Crystal record: Mg2CdSc6In3 (C2/m)

Mg2CdSc6In3 was built from MgSc2In (P4/mmm) by replacing 33.3% of the Mg by Cd in an ordered pattern.

We optimised the atoms and lattice with plane-wave r2SCAN in our DFT code, keeping the symmetry. For comparison we relaxed it with the hybrid HSE06 (our DFT code) and PBEsol (our DFT code).

Computing times, on virtual CPUs of a shared AMD EPYC server
Method | k-points | One run
r2SCAN (our DFT code) | 6×6×5 | 1.8 min on 1 CPU
PBEsol (our DFT code) | 6×6×5 | 86 s on 1 CPU
LAK (VASP) | 6×6×5 | not given
HSE06 (our DFT code) | 6×6×5 | 79 s on 8 CPUs
One run is the wall time to compute the 12-atom cell from scratch, at fixed geometry with those k-points, plus any analysis of its bands, orbitals and charges, which differs between methods.

HSE06 tends to make a metal's bands too wide and its moments too large, so a GGA is often nearer to measurement. The density of states is a broadened average over interpolated bands, and can be 20% or more from the value at the Fermi level itself.

data_Mg2CdSc6In3
_symmetry_space_group_name_H-M 'C2/m'
_symmetry_Int_Tables_number 12
_cell_length_a 10.667
_cell_length_b 6.487
_cell_length_c 7.767
_cell_angle_alpha 90
_cell_angle_beta 94.68
_cell_angle_gamma 90
loop_
_atom_site_label
_atom_site_fract_x
_atom_site_fract_y
_atom_site_fract_z
Cd1 0 0 0
Mg1 0.3332 0 0.3362
Sc1 0.25 0.25 0
Sc2 0.0815 0.2483 0.3298
In1 0.17 0 0.6615
In2 0 0.5 0

At 0 K, r2SCAN finds no imaginary vibration at the zone centre.

Property | Method and value
Formation energy (eV/atom) | r2SCAN gives −0.393, HSE06 gives −0.377, PBEsol gives −0.355
Volume per atom (Å³) | r2SCAN gives 22.32, HSE06 gives 22.42, PBEsol gives 21.65
Bulk modulus (GPa) | PBEsol gives 67
Density of states within 0.4 eV of E_F (states/eV per atom) | r2SCAN gives 0.80, HSE06 gives 0.58, PBEsol gives 0.89
Shear modulus (GPa) | PBEsol gives 37
Debye temperature from elasticity (K) | PBEsol gives 323

It has no band gap in r2SCAN, and the states at the Fermi level are mainly Sc d. It has none in HSE06 either. GAM in the program VASP has no result, as it relaxes the crystal to another structure. Local-orbital PBEsol in the program CP2K has no result, as its relaxation didn't settle in 14 steps.